Relaxed structures: Cs4F3Br

In Cs4F3Br, every Cs atom was replaced by K, Rb or Tl. Each began in the structure of Cs4F3Br, and the atoms and the lattice relaxed within its symmetry.

Cs4F3Br (Pmmm), unstable to distortion according to a learned potential, relaxed in SOGGA11 (VASP):
{"group": "Pmmm", "cell": {"a": 5.038, "b": 7.288, "c": 10.312}, "sites": [["Br", "1g", 0, 0.5, 0.5], ["Cs", "1a", 0, 0, 0], ["Cs", "1c", 0, 0, 0.5], ["Cs", "2t", 0.5, 0.5, 0.2145], ["F", "1e", 0, 0.5, 0], ["F", "2s", 0.5, 0, 0.2311]]}

Cs4F3Br (Pmmm), unstable to distortion according to a learned potential, relaxed in vdW-DF-cx (SIESTA):
{"group": "Pmmm", "cell": {"a": 4.327, "b": 6.532, "c": 9.093}, "sites": [["Br", "1g", 0, 0.5, 0.5], ["Cs", "1a", 0, 0, 0], ["Cs", "1c", 0, 0, 0.5], ["Cs", "2t", 0.5, 0.5, 0.2089], ["F", "1e", 0, 0.5, 0], ["F", "2s", 0.5, 0, 0.2324]]}

K4F3Br (Pmmm), unstable to distortion according to a learned potential, relaxed in PBEsol (Quantum ESPRESSO):
{"group": "Pmmm", "cell": {"a": 3.918, "b": 5.89, "c": 8.081}, "sites": [["Br", "1g", 0, 0.5, 0.5], ["F", "1e", 0, 0.5, 0], ["F", "2s", 0.5, 0, 0.2299], ["K", "1a", 0, 0, 0], ["K", "1c", 0, 0, 0.5], ["K", "2t", 0.5, 0.5, 0.2062]]}

K4F3Br (Pmmm), unstable to distortion according to a learned potential, relaxed in r2SCAN (VASP):
{"group": "Pmmm", "cell": {"a": 3.953, "b": 5.906, "c": 8.105}, "sites": [["Br", "1g", 0, 0.5, 0.5], ["F", "1e", 0, 0.5, 0], ["F", "2s", 0.5, 0, 0.2302], ["K", "1a", 0, 0, 0], ["K", "1c", 0, 0, 0.5], ["K", "2t", 0.5, 0.5, 0.2053]]}

K4F3Br (Pmmm), unstable to distortion according to a learned potential, relaxed in SOGGA11 (VASP):
{"group": "Pmmm", "cell": {"a": 4.39, "b": 6.373, "c": 8.951}, "sites": [["Br", "1g", 0, 0.5, 0.5], ["F", "1e", 0, 0.5, 0], ["F", "2s", 0.5, 0, 0.2294], ["K", "1a", 0, 0, 0], ["K", "1c", 0, 0, 0.5], ["K", "2t", 0.5, 0.5, 0.2118]]}

K4F3Br (Pmmm), unstable to distortion according to a learned potential, relaxed in vdW-DF-cx (SIESTA):
{"group": "Pmmm", "cell": {"a": 3.964, "b": 5.939, "c": 8.186}, "sites": [["Br", "1g", 0, 0.5, 0.5], ["F", "1e", 0, 0.5, 0], ["F", "2s", 0.5, 0, 0.231], ["K", "1a", 0, 0, 0], ["K", "1c", 0, 0, 0.5], ["K", "2t", 0.5, 0.5, 0.2066]]}

Rb4F3Br (Pmmm), unstable to distortion according to a learned potential, relaxed in PBEsol (Quantum ESPRESSO):
{"group": "Pmmm", "cell": {"a": 4.118, "b": 6.196, "c": 8.519}, "sites": [["Br", "1g", 0, 0.5, 0.5], ["F", "1e", 0, 0.5, 0], ["F", "2s", 0.5, 0, 0.2311], ["Rb", "1a", 0, 0, 0], ["Rb", "1c", 0, 0, 0.5], ["Rb", "2t", 0.5, 0.5, 0.2076]]}

Rb4F3Br (Pmmm), unstable to distortion according to a learned potential, relaxed in r2SCAN (VASP):
{"group": "Pmmm", "cell": {"a": 4.157, "b": 6.23, "c": 8.58}, "sites": [["Br", "1g", 0, 0.5, 0.5], ["F", "1e", 0, 0.5, 0], ["F", "2s", 0.5, 0, 0.2314], ["Rb", "1a", 0, 0, 0], ["Rb", "1c", 0, 0, 0.5], ["Rb", "2t", 0.5, 0.5, 0.2066]]}

Rb4F3Br (Pmmm), unstable to distortion according to a learned potential, relaxed in SOGGA11 (VASP):
{"group": "Pmmm", "cell": {"a": 4.679, "b": 6.787, "c": 9.556}, "sites": [["Br", "1g", 0, 0.5, 0.5], ["F", "1e", 0, 0.5, 0], ["F", "2s", 0.5, 0, 0.2308], ["Rb", "1a", 0, 0, 0], ["Rb", "1c", 0, 0, 0.5], ["Rb", "2t", 0.5, 0.5, 0.2135]]}

Rb4F3Br (Pmmm), unstable to distortion according to a learned potential, relaxed in vdW-DF-cx (SIESTA):
{"group": "Pmmm", "cell": {"a": 4.153, "b": 6.223, "c": 8.609}, "sites": [["Br", "1g", 0, 0.5, 0.5], ["F", "1e", 0, 0.5, 0], ["F", "2s", 0.5, 0, 0.2321], ["Rb", "1a", 0, 0, 0], ["Rb", "1c", 0, 0, 0.5], ["Rb", "2t", 0.5, 0.5, 0.2082]]}

Tl4F3Br (Pmmm), unstable to distortion according to a learned potential, relaxed in PBEsol (Quantum ESPRESSO):
{"group": "Pmmm", "cell": {"a": 4.01, "b": 6.055, "c": 8.28}, "sites": [["Br", "1g", 0, 0.5, 0.5], ["F", "1e", 0, 0.5, 0], ["F", "2s", 0.5, 0, 0.2351], ["Tl", "1a", 0, 0, 0], ["Tl", "1c", 0, 0, 0.5], ["Tl", "2t", 0.5, 0.5, 0.2075]]}

Tl4F3Br (Pmmm), unstable to distortion according to a learned potential, relaxed in r2SCAN (VASP):
{"group": "Pmmm", "cell": {"a": 4.034, "b": 6.104, "c": 8.399}, "sites": [["Br", "1g", 0, 0.5, 0.5], ["F", "1e", 0, 0.5, 0], ["F", "2s", 0.5, 0, 0.2341], ["Tl", "1a", 0, 0, 0], ["Tl", "1c", 0, 0, 0.5], ["Tl", "2t", 0.5, 0.5, 0.2062]]}

Tl4F3Br (Pmmm), unstable to distortion according to a learned potential, relaxed in vdW-DF-cx (SIESTA):
{"group": "Pmmm", "cell": {"a": 4.021, "b": 6.084, "c": 8.413}, "sites": [["Br", "1g", 0, 0.5, 0.5], ["F", "1e", 0, 0.5, 0], ["F", "2s", 0.5, 0, 0.2352], ["Tl", "1a", 0, 0, 0], ["Tl", "1c", 0, 0, 0.5], ["Tl", "2t", 0.5, 0.5, 0.2078]]}

Rb4F3Br (Pmmm), held on the lattice of Cs4F3Br, relaxed in HSE06 (VASP):
{"group": "Pmmm", "cell": {"a": 4.425, "b": 6.685, "c": 9.202}, "sites": [["Br", "1g", 0, 0.5, 0.5], ["F", "1e", 0, 0.5, 0], ["F", "2s", 0.5, 0, 0.2209], ["Rb", "1a", 0, 0, 0], ["Rb", "1c", 0, 0, 0.5], ["Rb", "2t", 0.5, 0.5, 0.2058]]}

Rb4F3Br (Pmmm), held on the lattice of Cs4F3Br, relaxed in PBEsol (Quantum ESPRESSO):
{"group": "Pmmm", "cell": {"a": 4.329, "b": 6.556, "c": 9.029}, "sites": [["Br", "1g", 0, 0.5, 0.5], ["F", "1e", 0, 0.5, 0], ["F", "2s", 0.5, 0, 0.2217], ["Rb", "1a", 0, 0, 0], ["Rb", "1c", 0, 0, 0.5], ["Rb", "2t", 0.5, 0.5, 0.2057]]}

Rb4F3Br (Pmmm), held on the lattice of Cs4F3Br, relaxed in r2SCAN (VASP):
{"group": "Pmmm", "cell": {"a": 4.383, "b": 6.623, "c": 9.175}, "sites": [["Br", "1g", 0, 0.5, 0.5], ["F", "1e", 0, 0.5, 0], ["F", "2s", 0.5, 0, 0.2204], ["Rb", "1a", 0, 0, 0], ["Rb", "1c", 0, 0, 0.5], ["Rb", "2t", 0.5, 0.5, 0.2041]]}

Rb4F3Br (Pmmm), held on the lattice of Cs4F3Br, relaxed in SOGGA11 (VASP):
{"group": "Pmmm", "cell": {"a": 5.039, "b": 7.296, "c": 10.307}, "sites": [["Br", "1g", 0, 0.5, 0.5], ["F", "1e", 0, 0.5, 0], ["F", "2s", 0.5, 0, 0.2248], ["Rb", "1a", 0, 0, 0], ["Rb", "1c", 0, 0, 0.5], ["Rb", "2t", 0.5, 0.5, 0.2127]]}

Rb4F3Br (Pmmm), held on the lattice of Cs4F3Br, relaxed in vdW-DF-cx (SIESTA):
{"group": "Pmmm", "cell": {"a": 4.327, "b": 6.533, "c": 9.092}, "sites": [["Br", "1g", 0, 0.5, 0.5], ["F", "1e", 0, 0.5, 0], ["F", "2s", 0.5, 0, 0.2247], ["Rb", "1a", 0, 0, 0], ["Rb", "1c", 0, 0, 0.5], ["Rb", "2t", 0.5, 0.5, 0.2071]]}
